Relaxed structures: Cd3S2Se

In Cd3S2Se, a fraction x of the S atoms was replaced by Te. Every composition used one cell of 12 atoms with 4 of these sites, and the atoms and the lattice relaxed.

Cd3S2Se (Cm), relaxed in r2SCAN (our DFT code):
{"group": "Cm", "cell": {"a": 15.568, "b": 4.222, "c": 10.035, "beta": 105.24}, "sites": [["Cd", "2a", 0.0581, 0, 0.6178], ["Cd", "2a", 0.1141, 0, 0.2171], ["Cd", "2a", 0.2173, 0.5, 0.939], ["Cd", "2a", 0.2781, 0.5, 0.5579], ["Cd", "2a", 0.3839, 0, 0.284], ["Cd", "2a", 0.4478, 0, 0.8848], ["S", "2a", 0.0968, 0.5, 0.0683], ["S", "2a", 0.1523, 0.5, 0.6797], ["S", "2a", 0.2607, 0, 0.4077], ["S", "2a", 0.4309, 0.5, 0.7355], ["Se", "2a", 0.319, 0, 0.0129], ["Se", "2a", 0.487, 0.5, 0.3491]]}

Cd3S2Se (Cm), relaxed in PBE (our DFT code):
{"group": "Cm", "cell": {"a": 15.715, "b": 4.257, "c": 10.127, "beta": 105.3}, "sites": [["Cd", "2a", 0.058, 0, 0.6179], ["Cd", "2a", 0.1141, 0, 0.2171], ["Cd", "2a", 0.2172, 0.5, 0.9389], ["Cd", "2a", 0.278, 0.5, 0.5579], ["Cd", "2a", 0.3839, 0, 0.2842], ["Cd", "2a", 0.4477, 0, 0.8849], ["S", "2a", 0.0969, 0.5, 0.0681], ["S", "2a", 0.1523, 0.5, 0.6798], ["S", "2a", 0.2609, 0, 0.4076], ["S", "2a", 0.4309, 0.5, 0.7355], ["Se", "2a", 0.319, 0, 0.0129], ["Se", "2a", 0.4871, 0.5, 0.3491]]}

Cd3S2Se (Cm), relaxed in PBE+D3(BJ) (CP2K):
{"group": "Cm", "cell": {"a": 15.625, "b": 4.227, "c": 10.063, "beta": 105.41}, "sites": [["Cd", "2a", 0.0578, 0, 0.6178], ["Cd", "2a", 0.1138, 0, 0.217], ["Cd", "2a", 0.2176, 0.5, 0.9392], ["Cd", "2a", 0.2777, 0.5, 0.558], ["Cd", "2a", 0.3836, 0, 0.2846], ["Cd", "2a", 0.4478, 0, 0.8849], ["S", "2a", 0.0972, 0.5, 0.0681], ["S", "2a", 0.1523, 0.5, 0.6796], ["S", "2a", 0.2606, 0, 0.4077], ["S", "2a", 0.4308, 0.5, 0.7352], ["Se", "2a", 0.3196, 0, 0.0131], ["Se", "2a", 0.4872, 0.5, 0.3487]]}

Cd6TeS3Se2 (Cm), relaxed in r2SCAN (our DFT code):
{"group": "Cm", "cell": {"a": 15.875, "b": 4.307, "c": 10.207, "beta": 105.44}, "sites": [["Cd", "2a", 0.0557, 0, 0.6166], ["Cd", "2a", 0.1071, 0, 0.2037], ["Cd", "2a", 0.2168, 0.5, 0.9439], ["Cd", "2a", 0.2772, 0.5, 0.5857], ["Cd", "2a", 0.3945, 0, 0.2703], ["Cd", "2a", 0.4477, 0, 0.8817], ["S", "2a", 0.0939, 0.5, 0.0625], ["S", "2a", 0.1463, 0.5, 0.6877], ["S", "2a", 0.4336, 0.5, 0.7416], ["Se", "2a", 0.3181, 0, 0.0049], ["Se", "2a", 0.4907, 0.5, 0.3472], ["Te", "2a", 0.2642, 0, 0.4082]]}

Cd6TeS3Se2 (Cm), relaxed in PBE (our DFT code):
{"group": "Cm", "cell": {"a": 16.021, "b": 4.341, "c": 10.313, "beta": 105.43}, "sites": [["Cd", "2a", 0.0561, 0, 0.6174], ["Cd", "2a", 0.1066, 0, 0.2034], ["Cd", "2a", 0.2168, 0.5, 0.9434], ["Cd", "2a", 0.2775, 0.5, 0.5844], ["Cd", "2a", 0.3943, 0, 0.2712], ["Cd", "2a", 0.4475, 0, 0.882], ["S", "2a", 0.0939, 0.5, 0.0619], ["S", "2a", 0.1471, 0.5, 0.6877], ["S", "2a", 0.4335, 0.5, 0.7413], ["Se", "2a", 0.3183, 0, 0.006], ["Se", "2a", 0.4908, 0.5, 0.3479], ["Te", "2a", 0.2636, 0, 0.4074]]}

Cd6TeS3Se2 (Cm), relaxed in PBE+D3(BJ) (CP2K):
{"group": "Cm", "cell": {"a": 15.914, "b": 4.309, "c": 10.234, "beta": 105.62}, "sites": [["Cd", "2a", 0.0553, 0, 0.6166], ["Cd", "2a", 0.1072, 0, 0.2042], ["Cd", "2a", 0.2169, 0.5, 0.9444], ["Cd", "2a", 0.2765, 0.5, 0.5855], ["Cd", "2a", 0.3943, 0, 0.2701], ["Cd", "2a", 0.4478, 0, 0.8817], ["S", "2a", 0.0942, 0.5, 0.0628], ["S", "2a", 0.1462, 0.5, 0.6877], ["S", "2a", 0.4334, 0.5, 0.741], ["Se", "2a", 0.3185, 0, 0.0047], ["Se", "2a", 0.491, 0.5, 0.3472], ["Te", "2a", 0.2646, 0, 0.408]]}

Cd3TeSSe (Cm), relaxed in r2SCAN (our DFT code):
{"group": "Cm", "cell": {"a": 16.197, "b": 4.385, "c": 10.378, "beta": 105.49}, "sites": [["Cd", "2a", 0.0422, 0, 0.6145], ["Cd", "2a", 0.1156, 0, 0.2494], ["Cd", "2a", 0.2304, 0.5, 0.9493], ["Cd", "2a", 0.2856, 0.5, 0.5411], ["Cd", "2a", 0.3858, 0, 0.2769], ["Cd", "2a", 0.4396, 0, 0.8726], ["S", "2a", 0.269, 0, 0.4047], ["S", "2a", 0.4239, 0.5, 0.7337], ["Se", "2a", 0.3241, 0, 0.0135], ["Se", "2a", 0.4798, 0.5, 0.3506], ["Te", "2a", 0.097, 0.5, 0.0747], ["Te", "2a", 0.153, 0.5, 0.673]]}

Cd3TeSSe (Cm), relaxed in PBE (our DFT code):
{"group": "Cm", "cell": {"a": 16.35, "b": 4.421, "c": 10.488, "beta": 105.47}, "sites": [["Cd", "2a", 0.0423, 0, 0.6142], ["Cd", "2a", 0.1159, 0, 0.2479], ["Cd", "2a", 0.2303, 0.5, 0.9495], ["Cd", "2a", 0.2851, 0.5, 0.5418], ["Cd", "2a", 0.386, 0, 0.2778], ["Cd", "2a", 0.4392, 0, 0.8725], ["S", "2a", 0.2687, 0, 0.4046], ["S", "2a", 0.4239, 0.5, 0.7329], ["Se", "2a", 0.3242, 0, 0.0142], ["Se", "2a", 0.4806, 0.5, 0.3507], ["Te", "2a", 0.0967, 0.5, 0.0739], ["Te", "2a", 0.153, 0.5, 0.6741]]}

Cd3TeSSe (Cm), relaxed in PBE+D3(BJ) (CP2K):
{"group": "Cm", "cell": {"a": 16.239, "b": 4.383, "c": 10.393, "beta": 105.64}, "sites": [["Cd", "2a", 0.0421, 0, 0.6155], ["Cd", "2a", 0.1157, 0, 0.2496], ["Cd", "2a", 0.2298, 0.5, 0.9491], ["Cd", "2a", 0.2855, 0.5, 0.541], ["Cd", "2a", 0.3861, 0, 0.2768], ["Cd", "2a", 0.4392, 0, 0.8728], ["S", "2a", 0.2693, 0, 0.4042], ["S", "2a", 0.4238, 0.5, 0.734], ["Se", "2a", 0.3239, 0, 0.0132], ["Se", "2a", 0.4805, 0.5, 0.351], ["Te", "2a", 0.0967, 0.5, 0.0742], ["Te", "2a", 0.1533, 0.5, 0.6725]]}

Cd6Te3SSe2 (Cm), relaxed in r2SCAN (our DFT code):
{"group": "Cm", "cell": {"a": 16.498, "b": 4.462, "c": 10.581, "beta": 105.6}, "sites": [["Cd", "2a", 0.0403, 0, 0.6121], ["Cd", "2a", 0.1069, 0, 0.2352], ["Cd", "2a", 0.2305, 0.5, 0.9531], ["Cd", "2a", 0.285, 0.5, 0.568], ["Cd", "2a", 0.3955, 0, 0.2644], ["Cd", "2a", 0.4404, 0, 0.871], ["S", "2a", 0.4276, 0.5, 0.7398], ["Se", "2a", 0.3239, 0, 0.0071], ["Se", "2a", 0.4826, 0.5, 0.3494], ["Te", "2a", 0.0948, 0.5, 0.0686], ["Te", "2a", 0.1479, 0.5, 0.6815], ["Te", "2a", 0.2706, 0, 0.4039]]}

Cd6Te3SSe2 (Cm), relaxed in PBE (our DFT code):
{"group": "Cm", "cell": {"a": 16.66, "b": 4.501, "c": 10.685, "beta": 105.56}, "sites": [["Cd", "2a", 0.0412, 0, 0.6127], ["Cd", "2a", 0.1062, 0, 0.2342], ["Cd", "2a", 0.2303, 0.5, 0.9526], ["Cd", "2a", 0.2856, 0.5, 0.5676], ["Cd", "2a", 0.3949, 0, 0.2654], ["Cd", "2a", 0.4404, 0, 0.8715], ["S", "2a", 0.4279, 0.5, 0.7392], ["Se", "2a", 0.324, 0, 0.0078], ["Se", "2a", 0.4826, 0.5, 0.3497], ["Te", "2a", 0.0948, 0.5, 0.0683], ["Te", "2a", 0.1485, 0.5, 0.6816], ["Te", "2a", 0.2696, 0, 0.4035]]}

Cd6Te3SSe2 (Cm), relaxed in PBE+D3(BJ) (CP2K):
{"group": "Cm", "cell": {"a": 16.534, "b": 4.46, "c": 10.582, "beta": 105.76}, "sites": [["Cd", "2a", 0.04, 0, 0.6126], ["Cd", "2a", 0.1071, 0, 0.2367], ["Cd", "2a", 0.2299, 0.5, 0.9531], ["Cd", "2a", 0.285, 0.5, 0.568], ["Cd", "2a", 0.3954, 0, 0.263], ["Cd", "2a", 0.4406, 0, 0.8715], ["S", "2a", 0.4278, 0.5, 0.7402], ["Se", "2a", 0.3236, 0, 0.0057], ["Se", "2a", 0.4824, 0.5, 0.3496], ["Te", "2a", 0.095, 0.5, 0.0693], ["Te", "2a", 0.148, 0.5, 0.6808], ["Te", "2a", 0.2713, 0, 0.4034]]}

Cd3Te2Se (Cm), relaxed in r2SCAN (our DFT code):
{"group": "Cm", "cell": {"a": 16.795, "b": 4.539, "c": 10.804, "beta": 105.58}, "sites": [["Cd", "2a", 0.0509, 0, 0.5994], ["Cd", "2a", 0.1065, 0, 0.2305], ["Cd", "2a", 0.2292, 0.5, 0.9532], ["Cd", "2a", 0.2768, 0.5, 0.5535], ["Cd", "2a", 0.3952, 0, 0.2701], ["Cd", "2a", 0.4388, 0, 0.8953], ["Se", "2a", 0.3197, 0, 0.0173], ["Se", "2a", 0.4834, 0.5, 0.3437], ["Te", "2a", 0.0968, 0.5, 0.0727], ["Te", "2a", 0.1518, 0.5, 0.6822], ["Te", "2a", 0.2672, 0, 0.3975], ["Te", "2a", 0.4296, 0.5, 0.7385]]}

Cd3Te2Se (Cm), relaxed in PBE (our DFT code):
{"group": "Cm", "cell": {"a": 16.957, "b": 4.582, "c": 10.909, "beta": 105.57}, "sites": [["Cd", "2a", 0.0513, 0, 0.5998], ["Cd", "2a", 0.1063, 0, 0.2299], ["Cd", "2a", 0.229, 0.5, 0.953], ["Cd", "2a", 0.277, 0.5, 0.5537], ["Cd", "2a", 0.3946, 0, 0.2706], ["Cd", "2a", 0.4391, 0, 0.895], ["Se", "2a", 0.3199, 0, 0.0172], ["Se", "2a", 0.4835, 0.5, 0.344], ["Te", "2a", 0.0968, 0.5, 0.0726], ["Te", "2a", 0.152, 0.5, 0.6821], ["Te", "2a", 0.2667, 0, 0.3977], ["Te", "2a", 0.4297, 0.5, 0.7383]]}

Cd3Te2Se (Cm), relaxed in PBE+D3(BJ) (CP2K):
{"group": "Cm", "cell": {"a": 16.81, "b": 4.535, "c": 10.81, "beta": 105.74}, "sites": [["Cd", "2a", 0.0512, 0, 0.5992], ["Cd", "2a", 0.1065, 0, 0.2308], ["Cd", "2a", 0.2289, 0.5, 0.9541], ["Cd", "2a", 0.2766, 0.5, 0.5537], ["Cd", "2a", 0.3953, 0, 0.27], ["Cd", "2a", 0.4382, 0, 0.8949], ["Se", "2a", 0.3194, 0, 0.017], ["Se", "2a", 0.4835, 0.5, 0.3437], ["Te", "2a", 0.0966, 0.5, 0.0724], ["Te", "2a", 0.1522, 0.5, 0.6828], ["Te", "2a", 0.2676, 0, 0.3973], ["Te", "2a", 0.4302, 0.5, 0.7382]]}
